Relaxed structures: FeSe2

In FeSe2, every Se atom was replaced by S or Te. Each began in the structure of FeSe2, and the atoms and the lattice relaxed within its symmetry.

FeSe2 (Pnnm), relaxed in r2SCAN+SOC (our DFT code):
{"group": "Pnnm", "cell": {"a": 4.785, "b": 5.76, "c": 3.583}, "sites": [["Fe", "2a", 0, 0, 0], ["Se", "4g", 0.2135, 0.3696, 0]]}

FeS2 (Pnnm), relaxed in r2SCAN+SOC (our DFT code):
{"group": "Pnnm", "cell": {"a": 4.431, "b": 5.401, "c": 3.379}, "sites": [["Fe", "2a", 0, 0, 0], ["S", "4g", 0.201, 0.3778, 0]]}

FeTe2 (Pnnm), relaxed in LDA (Quantum ESPRESSO):
{"group": "Pnnm", "cell": {"a": 5.161, "b": 6.146, "c": 3.821}, "sites": [["Fe", "2a", 0, 0, 0], ["Te", "4g", 0.2278, 0.3602, 0]]}

FeTe2 (Pnnm), relaxed in r2SCAN+SOC (our DFT code):
{"group": "Pnnm", "cell": {"a": 5.253, "b": 6.249, "c": 3.879}, "sites": [["Fe", "2a", 0, 0, 0], ["Te", "4g", 0.2244, 0.3627, 0]]}

FeS2 (Pnnm), held on the lattice of FeSe2, relaxed in r2SCAN+SOC (our DFT code):
{"group": "Pnnm", "cell": {"a": 4.785, "b": 5.76, "c": 3.583}, "sites": [["Fe", "2a", 0, 0, 0], ["S", "4g", 0.1996, 0.3812, 0]]}
